TlVGe2O6 (C2/c)

The starting structure is that of NaTiSi2O6 (P-1), with Ti replaced by V, Si replaced by Ge, and Na replaced by Tl.

Method
VASP relaxed the atoms and the lattice in PBE+U, with PBE PAW potentials (O, V_pv, Ge_d, Tl_d), a 520 eV cutoff, Gaussian smearing of 0.05 eV, U = 3.25 eV on V d and 4×3×3 k-points along the computed cell's own vectors. r2SCAN was run once at that geometry, with no U, from the same starting spins. The spins are collinear and spin–orbit coupling is left out, so no moment has an orbital part. An atom's moment is the part within a sphere round it, so the atoms' moments needn't add up to the cell's. In a test, such moments on V to Ni lay typically 0.2 to 0.4 μB from measured ordered moments. In a test, a search of spin orders like the one below ended with antiparallel spins for three in four known antiferromagnets, and with parallel ones for seven in eight ferromagnets.

Computing times, on virtual CPUs of a shared server
Method | k-points | Work | Runs | Total CPU time
PBE+U (VASP) | 4×3×3 | 1 cell of 20 atoms, relaxed | 5 | 88 min
r2SCAN (VASP) | 4×3×3 | 1 cell of 20 atoms, fixed geometry | 1 | 42 min
A total includes any relaxation, mostly from another method's geometry, and further runs for band edges, spin states, other properties or references, whose cells and meshes can differ.

The PBE+U formation energy is against the pure elements, each relaxed by the same method but with no U on V. It includes the fitted corrections of Wang et al. (2021) that the Materials Project uses: −0.687 eV for each O and −1.700 eV for each V. In a test on known compounds, such values lay typically 0.05 eV per atom from measured enthalpies, and over 0.18 in one case of ten. It doesn't show whether the crystal is stable against other compounds.

Structure
The crystal is monoclinic (C2/c). Its 20-atom cell in extended XYZ format, in Å:
20
Lattice="5.6535 -0.0731 -0.0713 1.3855 6.921 -0.0513 1.3895 0.4466 6.9059" pbc="T T T"
O 3.174 4.321 4.176
O 5.254 2.973 2.608
O 3.184 3.862 1.072
O 5.245 3.432 5.711
O 4.747 5.973 2.346
O 3.681 1.321 4.438
O 1.921 6.045 2.343
O 6.508 1.25 4.44
O 6.01 4.549 0.259
O 2.418 2.745 6.524
O 4.613 0.757 0.545
O 3.815 6.538 6.238
V 4.933 2.807 0.564
V 3.495 4.487 6.219
Ge 3.324 4.897 2.528
Ge 5.105 2.397 4.255
Ge 6.15 6.076 1.187
Ge 2.279 1.219 5.597
Tl 2.107 1.457 2.09
Tl 6.321 5.837 4.694

Spin moments in μB, in the same order of atoms:
PBE+U: 0.00 0.00 −0.02 −0.02 0.00 0.00 0.00 0.00 −0.02 −0.02 0.00 0.00 1.89 1.89 0.01 0.01 0.01 0.01 0.00 0.00
r2SCAN: 0.01 0.01 −0.02 −0.02 0.00 0.00 0.00 0.00 −0.02 −0.02 0.01 0.01 1.85 1.85 0.02 0.02 0.02 0.02 0.00 0.00

Results
Net spin moment of the 20-atom cell: PBE+U gives 4.00 μB, r2SCAN gives 4.00 μB
Formation energy: PBE+U gives −2.009 eV/atom
Volume: PBE+U gives 13.58 Å³ per atom

In PBE+U the state given has parallel spins, and a gap at the computed k-points. Its spins started with sizes of 3 μB on V. The crystal was first relaxed from a start with parallel spins, and one other pattern of signs was then tried at that geometry. The first state is the one given. The other had antiparallel spins that cancel, and lay 4 meV per atom of V above it. So small a difference leaves the true order open. The relaxation kept the symmetry of the atoms and their starting spins. Any distortions of under 0.02 Å were then averaged out. The crystal started in the space group P-1 and ended in C2/c.